Relaxed structures: SnSe5

In SnSe5, one Sn atom in 6 was replaced by Al, Si or Pb. All runs used one cell of 36 atoms, in which the atoms and the lattice relaxed.

SnSe5 (C2/m), relaxed in r2SCAN+D3(BJ):
{"group": "C2/m", "cell": {"a": 12.572, "b": 3.803, "c": 6.45, "beta": 100.48}, "sites": [["Se", "2d", 0, 0.5, 0.5], ["Se", "4i", 0.1269, 0, 0.3863], ["Se", "4i", 0.1282, 0.5, 0.8768], ["Sn", "2a", 0, 0, 0]]}

SnSe5 (C2/m), relaxed in rVV10:
{"group": "C2/m", "cell": {"a": 12.46, "b": 3.908, "c": 6.6, "beta": 101.22}, "sites": [["Se", "2d", 0, 0.5, 0.5], ["Se", "4i", 0.1318, 0, 0.3908], ["Se", "4i", 0.1333, 0.5, 0.8799], ["Sn", "2a", 0, 0, 0]]}

Al substituting for Sn in SnSe5 (C2/m), 1 in 6, relaxed in r2SCAN+D3(BJ):
{"group": "C2/m", "cell": {"a": 16.309, "b": 11.311, "c": 12.373, "beta": 128.84}, "sites": [["Al", "2a", 0, 0, 0], ["Se", "4i", 0.0634, 0, 0.6928], ["Se", "4i", 0.0636, 0.5, 0.1931], ["Se", "4i", 0.1793, 0, 0.0567], ["Se", "4i", 0.1935, 0.5, 0.5644], ["Se", "4i", 0.2499, 0.5, 0.2503], ["Se", "8j", 0.0612, 0.1582, 0.1861], ["Se", "8j", 0.0626, 0.3338, 0.693], ["Se", "8j", 0.1906, 0.3324, 0.0611], ["Se", "8j", 0.1918, 0.1665, 0.5628], ["Se", "8j", 0.2449, 0.1642, 0.2459], ["Sn", "2d", 0, 0.5, 0.5], ["Sn", "4g", 0, 0.3311, 0], ["Sn", "4h", 0, 0.1683, 0.5]]}

Al substituting for Sn in SnSe5 (C2/m), 1 in 6, relaxed in rVV10:
{"group": "C2/m", "cell": {"a": 16.488, "b": 11.654, "c": 12.199, "beta": 127.85}, "sites": [["Al", "2a", 0, 0, 0], ["Se", "4i", 0.064, 0, 0.6986], ["Se", "4i", 0.0647, 0.5, 0.1996], ["Se", "4i", 0.1767, 0, 0.0498], ["Se", "4i", 0.1928, 0.5, 0.5583], ["Se", "4i", 0.2497, 0.5, 0.2498], ["Se", "8j", 0.0608, 0.1574, 0.1904], ["Se", "8j", 0.0644, 0.3342, 0.6999], ["Se", "8j", 0.19, 0.3333, 0.0558], ["Se", "8j", 0.1907, 0.1675, 0.5562], ["Se", "8j", 0.2449, 0.1643, 0.2465], ["Sn", "2d", 0, 0.5, 0.5], ["Sn", "4g", 0, 0.3313, 0], ["Sn", "4h", 0, 0.169, 0.5]]}

Si substituting for Sn in SnSe5 (C2/m), 1 in 6, relaxed in r2SCAN+D3(BJ):
{"group": "C2/m", "cell": {"a": 16.289, "b": 11.309, "c": 12.584, "beta": 129.24}, "sites": [["Se", "4i", 0.0617, 0, 0.6892], ["Se", "4i", 0.0623, 0.5, 0.1915], ["Se", "4i", 0.1737, 0, 0.0543], ["Se", "4i", 0.1941, 0.5, 0.5668], ["Se", "4i", 0.2496, 0.5, 0.2509], ["Se", "8j", 0.056, 0.1527, 0.1776], ["Se", "8j", 0.063, 0.334, 0.6915], ["Se", "8j", 0.1923, 0.334, 0.0657], ["Se", "8j", 0.1941, 0.169, 0.5661], ["Se", "8j", 0.2462, 0.1646, 0.2473], ["Si", "2a", 0, 0, 0], ["Sn", "2d", 0, 0.5, 0.5], ["Sn", "4g", 0, 0.3318, 0], ["Sn", "4h", 0, 0.1679, 0.5]]}

Si substituting for Sn in SnSe5 (C2/m), 1 in 6, relaxed in rVV10:
{"group": "C2/m", "cell": {"a": 16.321, "b": 11.607, "c": 12.463, "beta": 127.83}, "sites": [["Se", "4i", 0.0607, 0, 0.6929], ["Se", "4i", 0.0611, 0.5, 0.1956], ["Se", "4i", 0.174, 0, 0.0503], ["Se", "4i", 0.1958, 0.5, 0.5637], ["Se", "4i", 0.2494, 0.5, 0.251], ["Se", "8j", 0.0544, 0.152, 0.1806], ["Se", "8j", 0.062, 0.334, 0.6955], ["Se", "8j", 0.1939, 0.3342, 0.0624], ["Se", "8j", 0.1959, 0.1692, 0.5628], ["Se", "8j", 0.246, 0.1647, 0.2471], ["Si", "2a", 0, 0, 0], ["Sn", "2d", 0, 0.5, 0.5], ["Sn", "4g", 0, 0.3318, 0], ["Sn", "4h", 0, 0.1681, 0.5]]}

Pb substituting for Sn in SnSe5 (C2/m), 1 in 6, relaxed in r2SCAN+D3(BJ):
{"group": "C2/m", "cell": {"a": 16.235, "b": 11.459, "c": 12.539, "beta": 128.59}, "sites": [["Pb", "2a", 0, 0, 0], ["Se", "4i", 0.0609, 0, 0.6899], ["Se", "4i", 0.061, 0.5, 0.1891], ["Se", "4i", 0.1937, 0.5, 0.5669], ["Se", "4i", 0.2024, 0, 0.0715], ["Se", "4i", 0.2497, 0, 0.7504], ["Se", "8j", 0.0599, 0.3331, 0.6888], ["Se", "8j", 0.0641, 0.1733, 0.1953], ["Se", "8j", 0.1936, 0.1655, 0.567], ["Se", "8j", 0.194, 0.333, 0.0662], ["Se", "8j", 0.249, 0.3329, 0.7499], ["Sn", "2d", 0, 0.5, 0.5], ["Sn", "4g", 0, 0.334, 0], ["Sn", "4h", 0, 0.1662, 0.5]]}

Pb substituting for Sn in SnSe5 (C2/m), 1 in 6, relaxed in rVV10:
{"group": "C2/m", "cell": {"a": 16.177, "b": 11.782, "c": 12.415, "beta": 126.86}, "sites": [["Pb", "2a", 0, 0, 0], ["Se", "4i", 0.0587, 0, 0.6933], ["Se", "4i", 0.059, 0.5, 0.1919], ["Se", "4i", 0.1967, 0.5, 0.565], ["Se", "4i", 0.2066, 0, 0.0696], ["Se", "4i", 0.2496, 0, 0.7507], ["Se", "8j", 0.0573, 0.3329, 0.6916], ["Se", "8j", 0.0625, 0.1738, 0.1993], ["Se", "8j", 0.1966, 0.1652, 0.5651], ["Se", "8j", 0.1971, 0.3328, 0.0637], ["Se", "8j", 0.2488, 0.333, 0.7502], ["Sn", "2d", 0, 0.5, 0.5], ["Sn", "4g", 0, 0.3339, 0], ["Sn", "4h", 0, 0.166, 0.5]]}
